CdSn4SeTe4 (I4mm)

CdSn4SeTe4 was built from PbSn4SeTe4 (I4mm; itself made from PbSn4Te5 by substitution) by replacing Pb by Cd.

The DFT code relaxed the cell in PBE, with the DFT code's soft PAW datasets, plane waves to 420 eV, Gaussian smearing of 0.1 eV. A copy was also relaxed with the machine-learned potential PET-MAD-S 1.6.

Computing times, on virtual CPUs of a shared Intel Xeon (Granite Rapids) server
Method | k-points | One run
PBE | 7×7×7 | 4.6 min on 2 CPUs
HSE06 | 4×4×4 | 2.8 min on 8 CPUs
PET-MAD-S 1.6 | n/a | under 1 s on 1 CPU
One run is the wall time to compute the 10-atom cell from scratch, at fixed geometry with those k-points, plus any analysis of its bands, orbitals and charges, which differs between methods.

The density of states is a broadened average over interpolated bands, and can be 20% or more from the value at the Fermi level itself.

Tetragonal, I4mm (No. 107), with a = 4.454 Å, c = 31.344 Å
Se 2a (0, 0, 0.7007)
Sn 2a (0, 0, 0.4020), 2a (0, 0, 0.7949), 2a (0, 0, 0.1993), 2a (0, 0, 0.6016)
Te 2a (0, 0, 0.0982), 2a (0, 0, 0.5024), 2a (0, 0, 0.9016), 2a (0, 0, 0.3011)
Cd 2a (0, 0, 0.9983)

At 0 K, PET-MAD-S 1.6 finds it unstable, with imaginary vibration at the zone centre (down to 70i cm⁻¹).

Formation energy (eV/atom): PBE gives −0.303, PET-MAD-S 1.6 gives −0.325
Volume per atom (Å³): PBE gives 31.09, PET-MAD-S 1.6 gives 30.75
Density of states at E_F (states/eV per atom): PBE gives 0.11

It has no band gap in PBE.